Relaxed structures: Sn2S3Te

In Sn2S3Te, every Sn atom was replaced by Ge or Hf. Each began in the structure of Sn2S3Te, and the atoms and the lattice relaxed within its symmetry.

Sn2S3Te (P3m1), relaxed in r2SCAN+rVV10 (VASP):
{"group": "P3m1", "cell": {"a": 3.762, "c": 12.386}, "sites": [["S", "1a", 0, 0, 0.0136], ["S", "1a", 0, 0, 0.4812], ["S", "1c", "2/3", "1/3", 0.2496], ["Sn", "1b", "1/3", "2/3", 0.3647], ["Sn", "1c", "2/3", "1/3", 0.8973], ["Te", "1b", "1/3", "2/3", 0.7437]]}

Sn2S3Te (P3m1), relaxed in LDA (GPAW):
{"group": "P3m1", "cell": {"a": 3.698, "c": 11.912}, "sites": [["S", "1a", 0, 0, 0.0217], ["S", "1a", 0, 0, 0.4858], ["S", "1c", "2/3", "1/3", 0.2426], ["Sn", "1b", "1/3", "2/3", 0.3633], ["Sn", "1c", "2/3", "1/3", 0.9005], ["Te", "1b", "1/3", "2/3", 0.7361]]}

Ge2S3Te (P3m1), relaxed in r2SCAN+rVV10 (VASP):
{"group": "P3m1", "cell": {"a": 3.444, "c": 12.682}, "sites": [["Ge", "1b", "1/3", "2/3", 0.3642], ["Ge", "1c", "2/3", "1/3", 0.9099], ["S", "1a", 0, 0, 0.0143], ["S", "1a", 0, 0, 0.4731], ["S", "1c", "2/3", "1/3", 0.2564], ["Te", "1b", "1/3", "2/3", 0.732]]}

Ge2S3Te (P3m1), relaxed in rev-vdW-DF2 (VASP):
{"group": "P3m1", "cell": {"a": 3.462, "c": 12.574}, "sites": [["Ge", "1b", "1/3", "2/3", 0.3645], ["Ge", "1c", "2/3", "1/3", 0.9106], ["S", "1a", 0, 0, 0.0178], ["S", "1a", 0, 0, 0.4763], ["S", "1c", "2/3", "1/3", 0.2543], ["Te", "1b", "1/3", "2/3", 0.7266]]}

Ge2S3Te (P3m1), relaxed in LDA (GPAW):
{"group": "P3m1", "cell": {"a": 3.404, "c": 12.172}, "sites": [["Ge", "1b", "1/3", "2/3", 0.365], ["Ge", "1c", "2/3", "1/3", 0.9085], ["S", "1a", 0, 0, 0.0185], ["S", "1a", 0, 0, 0.4795], ["S", "1c", "2/3", "1/3", 0.2523], ["Te", "1b", "1/3", "2/3", 0.7261]]}

Hf2S3Te (P3m1), relaxed in r2SCAN+rVV10 (VASP):
{"group": "P3m1", "cell": {"a": 3.704, "c": 12.418}, "sites": [["Hf", "1b", "1/3", "2/3", 0.3657], ["Hf", "1c", "2/3", "1/3", 0.9001], ["S", "1a", 0, 0, 0.0066], ["S", "1a", 0, 0, 0.4787], ["S", "1c", "2/3", "1/3", 0.253], ["Te", "1b", "1/3", "2/3", 0.7459]]}

Hf2S3Te (P3m1), relaxed in rev-vdW-DF2 (VASP):
{"group": "P3m1", "cell": {"a": 3.677, "c": 12.371}, "sites": [["Hf", "1b", "1/3", "2/3", 0.3657], ["Hf", "1c", "2/3", "1/3", 0.9005], ["S", "1a", 0, 0, 0.0094], ["S", "1a", 0, 0, 0.4816], ["S", "1c", "2/3", "1/3", 0.2507], ["Te", "1b", "1/3", "2/3", 0.7421]]}

Hf2S3Te (P3m1), relaxed in LDA (GPAW):
{"group": "P3m1", "cell": {"a": 3.613, "c": 12.111}, "sites": [["Hf", "1b", "1/3", "2/3", 0.366], ["Hf", "1c", "2/3", "1/3", 0.9002], ["S", "1a", 0, 0, 0.011], ["S", "1a", 0, 0, 0.4841], ["S", "1c", "2/3", "1/3", 0.2489], ["Te", "1b", "1/3", "2/3", 0.7398]]}

Ge2S3Te (P3m1), held on the lattice of Sn2S3Te, relaxed in r2SCAN+rVV10 (VASP):
{"group": "P3m1", "cell": {"a": 3.762, "c": 12.388}, "sites": [["Ge", "1b", "1/3", "2/3", 0.3618], ["Ge", "1c", "2/3", "1/3", 0.9025], ["S", "1a", 0, 0, 0.0067], ["S", "1a", 0, 0, 0.4668], ["S", "1c", "2/3", "1/3", 0.2579], ["Te", "1b", "1/3", "2/3", 0.7543]]}

Ge2S3Te (P3m1), held on the lattice of Sn2S3Te, relaxed in rev-vdW-DF2 (VASP):
{"group": "P3m1", "cell": {"a": 3.765, "c": 12.304}, "sites": [["Ge", "1b", "1/3", "2/3", 0.3587], ["Ge", "1c", "2/3", "1/3", 0.9083], ["S", "1a", 0, 0, 0.0139], ["S", "1a", 0, 0, 0.4668], ["S", "1c", "2/3", "1/3", 0.2517], ["Te", "1b", "1/3", "2/3", 0.7507]]}

Ge2S3Te (P3m1), held on the lattice of Sn2S3Te, relaxed in LDA (GPAW):
{"group": "P3m1", "cell": {"a": 3.698, "c": 11.91}, "sites": [["Ge", "1b", "1/3", "2/3", 0.3547], ["Ge", "1c", "2/3", "1/3", 0.9117], ["S", "1a", 0, 0, 0.0197], ["S", "1a", 0, 0, 0.4642], ["S", "1c", "2/3", "1/3", 0.2459], ["Te", "1b", "1/3", "2/3", 0.7539]]}
